Sc4In3AlN8 (R3m)

The starting structure is that of ScN (Fm-3m), with 1/8 of the Sc replaced by Al and 3/8 of the Sc replaced by In in one ordered arrangement.

The geometry is from r2SCAN (our DFT code, 500 eV cutoff) under symmetry constraints. Values from PBEsol (our DFT code) and the machine-learned potential MACE-MPA-0 follow a separate relaxation.

Computing times, on virtual CPUs of a shared AMD EPYC server
Method | k-points | One run
r2SCAN (our DFT code) | 10×10×10 | 2.7 min on 2 CPUs
r2SCAN (VASP) | 10×10×10 | not given
PBEsol (our DFT code) | 10×10×10 | 3.1 min on 1 CPU
SCAN+rVV10 (VASP) | 10×10×10 | not given
r2SCAN+SOC (our DFT code) | 10×10×10 | 4.3 min on 4 CPUs
HSE06 (VASP) | 4×4×4 | not given
MACE-MPA-0 | n/a | under 1 s on 1 CPU
One run is the wall time to compute the 16-atom cell from scratch, at fixed geometry with those k-points, plus any analysis of its bands, orbitals and charges, which differs between methods. Semilocal runs correct the energies, forces and stresses of HSE06 (VASP) for a coarse k-mesh, and a single run's time leaves them out.

Method | Formation energy (eV/atom) | Bulk modulus (GPa) | Shear modulus (GPa)
r2SCAN | −1.185 | n/a | n/a
PBEsol | −1.076 | 204 | 121
MACE-MPA-0 | −0.988 | 190 | 111

At 0 K, PBEsol finds no imaginary vibration at the zone centre.

The crystal is trigonal (R3m). Its primitive cell in extended XYZ format, in Å:
16
Lattice="1.5994 2.7703 0 -1.5994 2.7703 0 0 -1.8468 20.6858" pbc="T T T"
N 0 3.694 1.366
N 0 0 3.882
N 0 1.847 6.633
N 0 3.694 9.188
N 0 0 11.776
N 0 1.847 14.019
N 0 3.694 16.569
N 0 0 19.31
Al 0 3.694 12.897
Sc 0 1.847 2.625
Sc 0 0 7.887
Sc 0 1.847 10.487
Sc 0 0 15.312
In 0 3.694 20.678
In 0 3.694 5.258
In 0 1.847 17.944

Sc has 6 N at 2.23 to 2.26 Å; Al has 6 N at 2.16 Å; In has 6 N at 2.30 Å.